Relaxed structures: Rh2Pd13

Films of Rh2Pd13 were cut with (001), (010) or (100) faces. Each has the bulk's composition, and bare surfaces. Indices refer to the conventional cell of the ordered crystal (P-1). On the cubic axes of the simpler crystal in which Rh and Pd aren't told apart, (001) is of the type {731}, (010) is of the type {311} and (100) is of the type {621}. The in-plane lattice was held at the bulk's, and all atoms relaxed.

The (001) surface of Rh2Pd13 (P-1), 7.6 Å film, spin-polarized, relaxed in r2SCAN:
15
Lattice="6.168 0.0074 0 -0.6154 4.74 0 0 0 20.0597" pbc="T T F"
Rh 3.677 0.479 6.698
Pd 0.638 4.089 7.046
Pd 4.308 2.974 7.426
Pd 1.837 1.861 7.917
Pd 5.576 0.747 8.449
Pd 2.468 4.307 9.044
Pd -0.009 3.19 9.543
Pd 3.703 2.078 10.03
Pd 1.246 0.959 10.516
Pd 4.322 4.589 11.016
Pd 1.829 3.409 11.611
Pd 5.568 2.295 12.142
Pd 3.097 1.182 12.634
Pd 0.599 0.06 13.013
Rh 3.728 3.677 13.361

The (001) surface of Rh2Pd13 (P-1), 7.6 Å film, spin-polarized, relaxed in PBEsol:
15
Lattice="6.1045 0.0001 0 -0.6147 4.6868 0 0 0 20.0597" pbc="T T F"
Rh 3.627 0.44 6.733
Pd 0.637 4.035 7.054
Pd 4.26 2.932 7.434
Pd 1.816 1.837 7.931
Pd 5.515 0.725 8.457
Pd 2.431 4.259 9.066
Pd -0.011 3.15 9.535
Pd 3.662 2.05 10.03
Pd 1.231 0.95 10.525
Pd 4.278 4.528 10.993
Pd 1.809 3.375 11.603
Pd 5.508 2.264 12.128
Pd 3.064 1.168 12.626
Pd 0.583 0.065 13.006
Rh 3.697 3.66 13.327

The (010) surface of Rh2Pd13 (P-1), 11.6 Å film, spin-polarized, relaxed in r2SCAN:
30
Lattice="4.7798 -0.0143 0 -2.4004 7.942 0 0 0 23.5149" pbc="T T F"
Pd 3.271 4.775 6.546
Pd 2.382 2.164 6.56
Pd -0.756 7.443 6.566
Pd 4.038 0.261 7.589
Pd 0.856 5.508 7.587
Rh 0.001 2.885 7.698
Pd 2.395 3.604 8.83
Pd -1.589 6.267 8.839
Pd 1.592 0.977 8.855
Rh 3.994 1.696 9.957
Pd 0.004 4.329 9.99
Pd 0.801 7.006 9.978
Pd 1.607 2.396 11.18
Pd 2.393 5.053 11.185
Pd -1.614 7.732 11.188
Pd 3.196 0.488 12.334
Pd -0.763 3.108 12.326
Pd 0.009 5.773 12.33
Pd 1.602 3.82 13.537
Pd 2.399 6.497 13.524
Rh 0.809 1.188 13.558
Pd 3.211 1.907 14.66
Pd -0.788 4.573 14.676
Pd 0.008 7.222 14.685
Rh 0.022 0.014 15.817
Pd 0.766 2.623 15.926
Pd 1.546 5.318 15.928
Pd 3.159 3.383 16.949
Pd 2.421 0.72 16.955
Pd -0.868 6.051 16.969

The (010) surface of Rh2Pd13 (P-1), 11.6 Å film, spin-polarized, relaxed in PBEsol:
30
Lattice="4.7269 -0.0001 0 -2.3504 7.8531 0 0 0 23.5149" pbc="T T F"
Pd 2.362 2.153 6.625
Pd 3.273 4.703 6.611
Pd -0.73 7.353 6.609
Pd 3.998 0.25 7.631
Pd 0.895 5.43 7.602
Rh 0.028 2.819 7.738
Pd 1.582 0.965 8.883
Pd 2.387 3.556 8.887
Pd -1.541 6.183 8.867
Rh 3.962 1.679 9.989
Pd 0.032 4.283 9.997
Pd 0.817 6.916 9.981
Pd 1.591 2.372 11.202
Pd 2.388 5.005 11.193
Pd -1.561 7.639 11.191
Pd 3.168 0.497 12.313
Pd -0.758 3.083 12.324
Pd 0.02 5.717 12.321
Rh 0.797 1.19 13.526
Pd 1.592 3.806 13.534
Pd 2.376 6.439 13.518
Pd 3.177 1.903 14.632
Pd -0.778 4.539 14.648
Pd 0.021 7.165 14.628
Rh 0.004 0.05 15.777
Pd 0.761 2.619 15.884
Pd 1.513 5.291 15.913
Pd 2.397 0.716 16.89
Pd 3.138 3.368 16.906
Pd -0.865 6.018 16.904

The (100) surface of Rh2Pd13 (P-1), 9.0 Å film, spin-polarized, relaxed in r2SCAN:
30
Lattice="8.2968 0.0066 0 -1.8368 5.8882 0 0 0 21.7623" pbc="T T F"
Pd 6.357 4.574 6.614
Pd 5.022 2.219 6.89
Pd 1.893 5.734 7.166
Pd 0.416 3.391 7.416
Pd 7.323 1.017 7.674
Rh 4.129 4.541 8.03
Pd 2.716 2.197 8.236
Pd -0.461 5.709 8.547
Pd 6.44 3.266 8.942
Rh 5.08 0.881 9.212
Pd 1.847 4.44 9.533
Pd 0.466 2.067 9.814
Pd 5.52 5.577 10.105
Pd 4.144 3.215 10.419
Pd 2.774 0.845 10.704
Pd -0.495 4.377 11.059
Pd 6.431 2.013 11.344
Pd 3.218 5.539 11.657
Pd 1.812 3.155 11.948
Pd 0.431 0.781 12.229
Rh 5.495 4.347 12.551
Pd 4.135 1.962 12.82
Pd 0.903 5.401 13.215
Pd -0.438 3.024 13.526
Rh 6.447 0.687 13.732
Pd 3.252 4.212 14.089
Pd 1.862 1.83 14.347
Pd -1.451 5.376 14.597
Pd 5.553 3.01 14.873
Pd 4.218 0.655 15.148

The (100) surface of Rh2Pd13 (P-1), 9.0 Å film, spin-polarized, relaxed in PBEsol:
30
Lattice="8.1973 0.0003 0 -1.8192 5.8271 0 0 0 21.7623" pbc="T T F"
Pd 6.264 4.517 6.661
Pd 4.965 2.207 6.934
Pd 1.885 5.681 7.196
Pd 0.406 3.378 7.435
Pd 7.221 1.014 7.706
Rh 4.055 4.512 8.076
Pd 2.677 2.191 8.234
Pd -0.468 5.676 8.555
Pd 6.356 3.258 8.974
Rh 4.989 0.892 9.24
Pd 1.806 4.4 9.541
Pd 0.454 2.061 9.807
Pd 5.456 5.537 10.128
Pd 4.083 3.177 10.429
Pd 2.718 0.838 10.703
Pd -0.471 4.327 11.059
Pd 6.361 1.988 11.333
Pd 3.169 5.455 11.634
Pd 1.793 3.104 11.955
Pd 0.441 0.764 12.221
Rh 5.455 4.273 12.522
Pd 4.088 1.907 12.788
Pd 0.896 5.316 13.207
Pd -0.43 2.973 13.528
Rh 6.389 0.653 13.686
Pd 3.224 4.151 14.057
Pd 1.841 1.787 14.327
Pd -1.457 5.31 14.567
Pd 5.48 2.958 14.829
Pd 4.181 0.648 15.102
